Relaxed structures: HfZr3O8

In HfZr3O8, every Hf atom was replaced by Ti, Ge or Nb. Each began in the structure of HfZr3O8, and the atoms and the lattice relaxed within its symmetry.

GeZr3O8 (P-4m2), held on the lattice of HfZr3O8, relaxed in PBEsol (VASP):
{"group": "P-4m2", "cell": {"a": 3.578, "c": 10.33}, "sites": [["Ge", "1c", 0.5, 0.5, 0.5], ["O", "2g", 0, 0.5, 0.1548], ["O", "2g", 0, 0.5, 0.4141], ["O", "2g", 0, 0.5, 0.6543], ["O", "2g", 0, 0.5, 0.903], ["Zr", "1b", 0.5, 0.5, 0], ["Zr", "2e", 0, 0, 0.2514]]}
